Cubic CuMn2S4 from first principles

The starting structure is a calculated one, made by putting other elements into a structure from the Materials Project or the Crystallography Open Database and relaxing it with the learned potential PET-OMat.

The geometry is from PBEsol (our DFT code, 420 eV cutoff) under symmetry constraints. Single-point runs followed with r2SCAN (Quantum ESPRESSO) and LDA (GPAW). Values from the machine-learned potential PET-OMat-S follow a separate relaxation.

Computing times, on virtual CPUs of a shared AMD EPYC server
Method | k-points | One run
PBEsol (our DFT code) | 6×6×6 | 67 s on 1 CPU
LDA (GPAW) | 6×6×6 | not given
r2SCAN (Quantum ESPRESSO) | 6×6×6 | not given
HSE06 (VASP) | 3×3×3 | not given
PET-OMat-S | n/a | under 1 s on 1 CPU
PBEsol+DMFT (w2dynamics) | 6×6×6 | not given
One run is the wall time to compute the 14-atom cell from scratch, at fixed geometry with those k-points, plus any analysis of its bands, orbitals and charges, which differs between methods. DMFT's k-points and times are for primitive cells, which can have fewer atoms, and one run covers its bands and all the iterations of its loop.

The formation energy's elemental references include antiferromagnetic fcc Mn and the S8 molecule. The density of states is a broadened average over interpolated bands, and can be 20% or more from the value at the Fermi level itself. Bulk CuMn2S4 was computed with parallel spins. At its relaxed geometry under PBEsol, the lower of two antiparallel starts ends about 30 meV per magnetic atom higher, and no other order was tried. The k-mesh alone can make changes of about 3% in the density of states, so its trend here is hardly resolved.

Cubic, Fd-3m (No. 227, origin choice 1), with a = 9.540 Å
S 32e (0.116, 0.116, 0.384)
Mn 16d (0.125, 0.125, 0.625)
Cu 8a (0, 0, 0)

Formation energy (eV/atom): PBEsol gives −0.641, PET-OMat-S gives −0.593
Bulk modulus (GPa): PBEsol gives 114, PET-OMat-S gives 103
Density of states within 0.4 eV of E_F (states/eV per atom): PBEsol gives 0.47, r2SCAN gives 0.37, LDA gives 0.52
Shear modulus (GPa): PBEsol gives 46, PET-OMat-S gives 35

At 0 K, PBEsol finds no imaginary vibration at the zone centre.